Relaxed structures: Ir3Zn

One point defect at a time was put into Ir3Zn: Zn vacancy; Ir vacancy (next to 9 Ir and 3 Zn). The perfect cell has 36 atoms. Its lattice was held, and the atoms relaxed.

A neutral Zn vacancy in Ir3Zn (P-6m2), 36-atom cell, relaxed in r2SCAN (VASP):
{"group": "P-6m2", "cell": {"a": 8.215, "c": 8.696}, "sites": [["Ir", "1a", 0, 0, 0], ["Ir", "1c", "1/3", "2/3", 0], ["Ir", "1e", "2/3", "1/3", 0], ["Ir", "6l", 0.0002, 0.3343, 0], ["Ir", "6n", 0.1099, 0.2197, 0.252], ["Ir", "6n", 0.1109, 0.5554, 0.2563], ["Ir", "6n", 0.4428, 0.2214, 0.2549], ["Zn", "1d", "1/3", "2/3", 0.5], ["Zn", "1f", "2/3", "1/3", 0.5], ["Zn", "6m", 0.0006, 0.3216, 0.5]]}

A neutral Zn vacancy in Ir3Zn (P-6m2), 36-atom cell, relaxed in PBEsol (VASP):
{"group": "P-6m2", "cell": {"a": 8.172, "c": 8.667}, "sites": [["Ir", "1a", 0, 0, 0], ["Ir", "1c", "1/3", "2/3", 0], ["Ir", "1e", "2/3", "1/3", 0], ["Ir", "6l", 0.0002, 0.3342, 0], ["Ir", "6n", 0.1098, 0.2197, 0.2518], ["Ir", "6n", 0.1109, 0.5555, 0.2556], ["Ir", "6n", 0.443, 0.2215, 0.2542], ["Zn", "1d", "1/3", "2/3", 0.5], ["Zn", "1f", "2/3", "1/3", 0.5], ["Zn", "6m", 0.0006, 0.3222, 0.5]]}

A neutral Ir vacancy (next to 9 Ir and 3 Zn) in Ir3Zn (P-6m2), 36-atom cell, relaxed in r2SCAN (VASP):
{"group": "P3m1", "cell": {"a": 8.215, "c": 8.696}, "sites": [["Ir", "1a", 0, 0, 0.7386], ["Ir", "1b", "1/3", "2/3", 0.2559], ["Ir", "1b", "1/3", "2/3", 0.7484], ["Ir", "1c", "2/3", "1/3", 0.2531], ["Ir", "1c", "2/3", "1/3", 0.7429], ["Ir", "3d", 0.2147, 0.1073, 0.0046], ["Ir", "3d", 0.221, 0.442, 0.0036], ["Ir", "3d", 0.5566, 0.1132, 0.9993], ["Ir", "6e", 0.0005, 0.333, 0.7479], ["Ir", "6e", 0.3323, 0.0001, 0.2526], ["Zn", "3d", 0.2204, 0.4409, 0.5002], ["Zn", "3d", 0.2221, 0.111, 0.4935], ["Zn", "3d", 0.5548, 0.1096, 0.5001]]}

A neutral Ir vacancy (next to 9 Ir and 3 Zn) in Ir3Zn (P-6m2), 36-atom cell, relaxed in PBEsol (VASP):
{"group": "P3m1", "cell": {"a": 8.172, "c": 8.667}, "sites": [["Ir", "1a", 0, 0, 0.7413], ["Ir", "1b", "1/3", "2/3", 0.255], ["Ir", "1b", "1/3", "2/3", 0.7489], ["Ir", "1c", "2/3", "1/3", 0.2526], ["Ir", "1c", "2/3", "1/3", 0.7438], ["Ir", "3d", 0.2156, 0.1078, 0.0044], ["Ir", "3d", 0.221, 0.4419, 0.0032], ["Ir", "3d", 0.5563, 0.1126, 0.9993], ["Ir", "6e", 0.0004, 0.3329, 0.7482], ["Ir", "6e", 0.3322, 0.0001, 0.2522], ["Zn", "3d", 0.2207, 0.4414, 0.5002], ["Zn", "3d", 0.2209, 0.1104, 0.4936], ["Zn", "3d", 0.5549, 0.1097, 0.4999]]}
